Relaxed structures: NbWSe4

A uniaxial stress strained NbWSe4 along [1-100]. Positive strain is tensile. The atoms and the rest of the lattice relaxed, so that the only stress is the imposed one.

NbWSe4 (P-6m2), -1.5% uniaxial strain along [1-100], relaxed in r2SCAN+rVV10:
{"group": "Amm2", "cell": {"a": 13.021, "b": 3.396, "c": 5.767}, "sites": [["Nb", "2a", 0, 0, 0.3336], ["Se", "4c", 0.1303, 0, 0.6686], ["Se", "4c", 0.3739, 0, 0.3316], ["W", "2b", 0.5, 0, 0.6662]]}

NbWSe4 (P-6m2), -1.5% uniaxial strain along [1-100], relaxed in rVV10:
{"group": "Amm2", "cell": {"a": 13.083, "b": 3.443, "c": 5.847}, "sites": [["Nb", "2a", 0, 0, 0.3333], ["Se", "4c", 0.132, 0, 0.6683], ["Se", "4c", 0.372, 0, 0.3319], ["W", "2b", 0.5, 0, 0.6665]]}

NbWSe4 (P-6m2), -3% uniaxial strain along [1-100], relaxed in r2SCAN+rVV10:
{"group": "Amm2", "cell": {"a": 13.05, "b": 3.413, "c": 5.679}, "sites": [["Nb", "2a", 0, 0, 0.334], ["Se", "4c", 0.1305, 0, 0.6708], ["Se", "4c", 0.3738, 0, 0.3295], ["W", "2b", 0.5, 0, 0.6655]]}

NbWSe4 (P-6m2), -3% uniaxial strain along [1-100], relaxed in rVV10:
{"group": "Amm2", "cell": {"a": 13.113, "b": 3.46, "c": 5.758}, "sites": [["Nb", "2a", 0, 0, 0.3336], ["Se", "4c", 0.1322, 0, 0.6704], ["Se", "4c", 0.3719, 0, 0.3298], ["W", "2b", 0.5, 0, 0.6659]]}

NbWSe4 (P-6m2), -4.5% uniaxial strain along [1-100], relaxed in r2SCAN+rVV10:
{"group": "Amm2", "cell": {"a": 13.08, "b": 3.431, "c": 5.591}, "sites": [["Nb", "2a", 0, 0, 0.3343], ["Se", "4c", 0.1307, 0, 0.673], ["Se", "4c", 0.3736, 0, 0.3273], ["W", "2b", 0.5, 0, 0.6649]]}

NbWSe4 (P-6m2), -4.5% uniaxial strain along [1-100], relaxed in rVV10:
{"group": "Amm2", "cell": {"a": 13.146, "b": 3.479, "c": 5.669}, "sites": [["Nb", "2a", 0, 0, 0.3339], ["Se", "4c", 0.1324, 0, 0.6726], ["Se", "4c", 0.3718, 0, 0.3277], ["W", "2b", 0.5, 0, 0.6655]]}

NbWSe4 (P-6m2), -4.5% uniaxial strain along [1-100], other dimensions held, relaxed in r2SCAN+rVV10:
{"group": "Amm2", "cell": {"a": 12.995, "b": 3.38, "c": 5.591}, "sites": [["Nb", "2a", 0, 0, 0.335], ["Se", "4c", 0.1322, 0, 0.6723], ["Se", "4c", 0.3722, 0, 0.328], ["W", "2b", 0.5, 0, 0.6645]]}

NbWSe4 (P-6m2), -4.5% uniaxial strain along [1-100], other dimensions held, relaxed in rVV10:
{"group": "Amm2", "cell": {"a": 13.067, "b": 3.427, "c": 5.669}, "sites": [["Nb", "2a", 0, 0, 0.334], ["Se", "4c", 0.1338, 0, 0.6713], ["Se", "4c", 0.3704, 0, 0.3289], ["W", "2b", 0.5, 0, 0.6656]]}
